Relaxed structures: BaNb2O6

In BaNb2O6, one Nb atom in 8 was replaced by Re or Pb. All runs used one cell of 36 atoms, in which the atoms and the lattice relaxed.

Re substituting for Nb in BaNb2O6 (Pbam), 1 in 8, spin-polarized, relaxed in r2SCAN:
36
Lattice="-3.8983 6.1064 -0.03 -3.8984 -6.1064 0.0065 -0.0315 -0.032 10.4596" pbc="T T T"
Ba -3.9 -6.067 0.101
Ba -3.898 0.039 0.083
O -5.849 1.92 0.361
O -1.95 1.873 0.355
Nb -5.852 -2.78 1.568
Nb -1.954 -2.693 1.639
O -3.916 -2.526 1.602
O -3.891 3.58 1.584
O -5.854 -0.693 2.003
O -1.955 -0.716 2.029
O -1.959 2.281 3.124
O -5.857 2.325 3.159
O -3.95 -5.619 3.645
Nb -5.858 0.273 3.623
O -3.869 0.487 3.627
Re -1.96 0.295 3.738
O -1.964 -1.252 4.756
O -5.862 -1.214 4.765
Ba -3.922 -3.081 5.243
Ba -3.906 3.026 5.225
O -1.966 1.132 5.6
O -5.864 1.182 5.615
O -3.922 -0.581 6.75
O -3.915 5.526 6.732
Nb -5.868 -0.289 6.802
Nb -1.97 -0.351 6.853
O -5.869 -2.373 7.241
O -1.971 -2.355 7.283
O -5.873 0.66 8.402
O -1.974 0.669 8.395
O -3.923 -3.625 8.837
O -3.926 2.482 8.818
Nb -5.874 2.756 8.904
Nb -1.976 2.771 8.855
O -5.878 -1.87 10.029
O -1.979 -1.845 10.06

Re substituting for Nb in BaNb2O6 (Pbam), 1 in 8, spin-polarized, relaxed in PBEsol (doubtful):
36
Lattice="-3.8936 6.0501 -0.0513 -3.8938 -6.0501 0.0279 -0.0313 -0.0685 10.3814" pbc="T T T"
Ba -3.89 0.043 0.022
Ba -3.898 -6.007 0.061
O -1.948 1.852 0.327
O -5.842 1.884 0.36
Nb -5.845 -2.694 1.531
Nb -1.952 -2.663 1.618
O -3.894 3.57 1.647
O -3.904 -2.481 1.687
O -1.953 -0.651 2.021
O -5.847 -0.64 1.965
O -1.956 2.187 3.024
O -5.85 2.269 3.131
Nb -5.851 0.292 3.61
O -3.96 -5.669 3.695
Re -1.958 0.327 3.686
O -3.85 0.381 3.656
O -1.961 -1.263 4.779
O -5.855 -1.241 4.774
Ba -3.904 3.013 5.136
Ba -3.914 -3.037 5.176
O -1.963 1.128 5.511
O -5.857 1.168 5.565
O -3.917 -0.596 6.731
Nb -1.967 -0.419 6.745
Nb -5.861 -0.341 6.722
O -3.911 5.454 6.692
O -5.862 -2.391 7.19
O -1.969 -2.385 7.225
O -5.866 0.631 8.347
O -1.972 0.649 8.3
O -3.916 -3.61 8.803
O -3.925 2.44 8.764
Nb -5.867 2.668 8.817
Nb -1.973 2.67 8.768
O -5.871 -1.885 9.989
O -1.977 -1.866 10.026

Re substituting for Nb in BaNb2O6 (Pbam), 1 in 8, spin-polarized, relaxed in r2SCAN+rVV10:
36
Lattice="-3.8925 6.0968 -0.0344 -3.8926 -6.0968 0.011 -0.0312 -0.0398 10.3599" pbc="T T T"
Ba -3.896 -6.059 0.094
Ba -3.89 0.038 0.072
O -5.84 1.916 0.368
O -1.947 1.874 0.36
Nb -5.844 -2.759 1.562
Nb -1.951 -2.677 1.63
O -3.909 -2.507 1.621
O -3.886 3.59 1.599
O -5.845 -0.676 1.961
O -1.952 -0.691 1.984
O -5.848 2.329 3.149
O -1.956 2.289 3.115
O -3.944 -5.601 3.605
Nb -5.85 0.286 3.583
O -3.863 0.496 3.583
Re -1.957 0.305 3.694
O -1.96 -1.252 4.699
O -5.853 -1.213 4.713
Ba -3.917 -3.079 5.188
Ba -3.899 3.017 5.165
O -1.963 1.128 5.56
O -5.856 1.177 5.573
O -3.916 -0.597 6.699
Nb -5.859 -0.308 6.74
O -3.91 5.5 6.676
Nb -1.967 -0.367 6.791
O -5.86 -2.387 7.154
O -1.968 -2.373 7.193
O -5.864 0.637 8.347
O -1.971 0.645 8.341
O -3.917 -3.642 8.736
O -3.92 2.455 8.713
Nb -5.865 2.727 8.805
Nb -1.973 2.743 8.761
O -5.869 -1.878 9.93
O -1.976 -1.858 9.96

Re substituting for Nb in BaNb2O6 (Pbam), 1 in 8, spin-polarized, relaxed in HSE06:
36
Lattice="-3.8779 6.0779 -0.0257 -3.878 -6.0779 0.0023 -0.0316 -0.0244 10.5085" pbc="T T T"
Ba -3.878 -6.041 0.118
Ba -3.879 0.037 0.104
O -1.94 1.858 0.344
O -5.818 1.908 0.351
Nb -5.822 -2.786 1.561
Nb -1.944 -2.69 1.637
O -3.898 -2.527 1.578
O -3.868 3.551 1.564
O -5.823 -0.709 2.044
O -1.945 -0.739 2.064
O -1.948 2.25 3.105
O -5.826 2.302 3.144
Nb -5.828 0.258 3.648
O -3.924 -5.602 3.667
O -3.854 0.475 3.653
Re -1.95 0.283 3.769
O -5.831 -1.208 4.797
O -1.953 -1.248 4.791
Ba -3.901 -3.06 5.277
Ba -3.886 3.018 5.263
O -1.956 1.136 5.613
O -5.834 1.184 5.625
O -3.896 5.519 6.75
O -3.901 -0.559 6.764
Nb -5.838 -0.267 6.824
Nb -1.96 -0.331 6.878
O -5.839 -2.336 7.303
O -1.961 -2.315 7.349
O -5.842 0.684 8.403
O -1.964 0.692 8.399
O -3.904 -3.589 8.895
O -3.906 2.489 8.881
Nb -1.966 2.781 8.909
Nb -5.844 2.766 8.963
O -5.847 -1.851 10.085
O -1.969 -1.824 10.116

Pb substituting for Nb in BaNb2O6 (Pbam), 1 in 8, relaxed in r2SCAN:
36
Lattice="-3.9352 6.1551 -0.0045 -3.9352 -6.1551 -0.0192 -0.0317 0.0127 10.53" pbc="T T T"
Ba -3.928 -0.01 -0.01
Ba -0.007 -0.01 0.002
O -5.904 1.882 0.367
O -1.969 1.879 0.404
O -3.946 -2.565 1.492
O -3.934 3.59 1.5
Nb -5.908 -2.78 1.556
Nb -1.972 -2.779 1.589
O -1.973 -0.782 1.87
O -5.909 -0.762 2.051
O -5.912 2.448 3.19
O -1.977 2.53 3.238
O -3.84 -5.496 3.573
O -4.052 0.659 3.579
Nb -5.914 0.273 3.665
Pb -1.979 0.328 3.66
O -5.918 -1.19 4.867
O -1.983 -1.278 5.014
Ba -3.942 -3.082 5.277
Ba -3.96 3.074 5.284
O -5.92 1.19 5.67
O -1.985 1.198 5.758
Nb -5.923 -0.28 6.854
Nb -1.988 -0.326 6.883
O -3.969 -0.55 6.957
O -3.943 5.605 6.964
O -5.925 -2.369 7.303
O -1.99 -2.386 7.329
O -5.928 0.721 8.453
O -1.993 0.735 8.484
O -3.965 -3.631 8.895
O -3.959 2.524 8.902
Nb -5.93 2.79 8.938
Nb -1.994 2.796 8.923
O -5.933 -1.867 10.062
O -1.998 -1.866 10.051

Pb substituting for Nb in BaNb2O6 (Pbam), 1 in 8, relaxed in PBEsol:
36
Lattice="-3.9247 6.0992 -0.0046 -3.9246 -6.0992 -0.0191 -0.0316 0.0125 10.4981" pbc="T T T"
O -5.888 1.847 0.358
O -1.964 1.857 0.395
Nb -5.892 -2.733 1.545
O -3.933 -2.535 1.473
O -3.925 3.564 1.48
Nb -1.967 -2.743 1.565
O -1.968 -0.748 1.837
O -5.893 -0.737 2.047
O -5.897 2.433 3.176
O -1.972 2.533 3.236
O -3.829 -5.415 3.586
O -4.042 0.685 3.593
Nb -5.898 0.295 3.664
Pb -1.973 0.326 3.651
O -5.902 -1.186 4.858
O -1.977 -1.292 5
Ba -3.935 -3.059 5.265
Ba -3.946 3.04 5.272
O -5.904 1.193 5.651
O -1.98 1.191 5.748
Nb -5.908 -0.297 6.822
O -3.959 -0.56 6.929
Nb -1.983 -0.34 6.866
O -3.932 5.539 6.937
O -5.909 -2.36 7.278
O -1.984 -2.379 7.301
O -5.912 0.702 8.429
O -1.988 0.712 8.471
O -3.955 -3.608 8.877
O -3.948 2.491 8.884
Nb -5.914 2.74 8.915
Nb -1.989 2.757 8.911
O -5.917 -1.831 10.036
O -1.993 -1.845 10.025
Ba -3.945 0 10.479
Ba -0.043 0 10.491

Pb substituting for Nb in BaNb2O6 (Pbam), 1 in 8, relaxed in r2SCAN+rVV10:
36
Lattice="-3.9274 6.1592 0.0031 -3.9273 -6.1592 -0.0267 -0.0313 0.0258 10.4065" pbc="T T T"
Ba -3.922 -0.01 -0.003
Ba -3.932 6.149 0.012
O -5.892 1.885 0.382
O -1.965 1.883 0.416
Nb -5.896 -2.765 1.543
O -3.937 -2.551 1.489
O -3.927 3.608 1.504
Nb -1.968 -2.765 1.575
O -1.969 -0.77 1.834
O -5.897 -0.752 2.004
O -5.901 2.472 3.191
O -1.973 2.558 3.238
O -3.833 -5.473 3.46
O -4.043 0.686 3.474
Nb -5.902 0.302 3.614
Pb -1.975 0.356 3.609
O -5.906 -1.174 4.8
O -1.979 -1.26 4.941
Ba -3.934 -3.074 5.217
Ba -3.953 3.085 5.232
O -5.908 1.189 5.605
O -1.981 1.201 5.702
Nb -5.912 -0.293 6.783
Nb -1.984 -0.336 6.815
O -3.961 -0.561 6.907
O -3.936 5.598 6.922
O -5.913 -2.376 7.188
O -1.985 -2.397 7.213
O -5.916 0.72 8.376
O -1.989 0.732 8.411
O -3.957 -3.64 8.763
O -3.951 2.519 8.778
Nb -5.918 2.785 8.832
Nb -1.99 2.791 8.819
O -5.921 -1.861 9.93
O -1.994 -1.862 9.921

Pb substituting for Nb in BaNb2O6 (Pbam), 1 in 8, relaxed in HSE06:
36
Lattice="-3.9172 6.1169 -0.008 -3.9172 -6.1169 -0.0156 -0.0319 0.0065 10.5923" pbc="T T T"
Ba -3.907 -0.012 -0.003
Ba -0.011 -0.012 0.008
O -5.877 1.867 0.35
O -1.96 1.868 0.385
O -3.929 -2.563 1.479
O -3.915 3.554 1.483
Nb -5.881 -2.773 1.561
Nb -1.963 -2.775 1.591
O -1.964 -0.797 1.909
O -5.882 -0.779 2.097
O -5.885 2.411 3.168
O -1.968 2.48 3.212
O -3.825 -5.498 3.637
O -4.032 0.619 3.641
Nb -5.887 0.25 3.705
Pb -1.97 0.303 3.693
O -5.891 -1.195 4.913
O -1.974 -1.278 5.057
Ba -3.923 -3.066 5.302
Ba -3.943 3.051 5.305
O -5.893 1.184 5.691
O -1.976 1.194 5.778
Nb -5.897 -0.266 6.883
Nb -1.979 -0.305 6.911
O -3.95 -0.529 6.976
O -3.926 5.588 6.98
O -1.981 -2.351 7.407
O -5.898 -2.335 7.384
O -5.901 0.735 8.467
O -1.984 0.745 8.504
O -3.948 -3.598 8.968
O -3.941 2.519 8.972
Nb -5.903 2.787 8.997
Nb -1.986 2.792 8.987
O -5.906 -1.851 10.136
O -1.989 -1.853 10.123
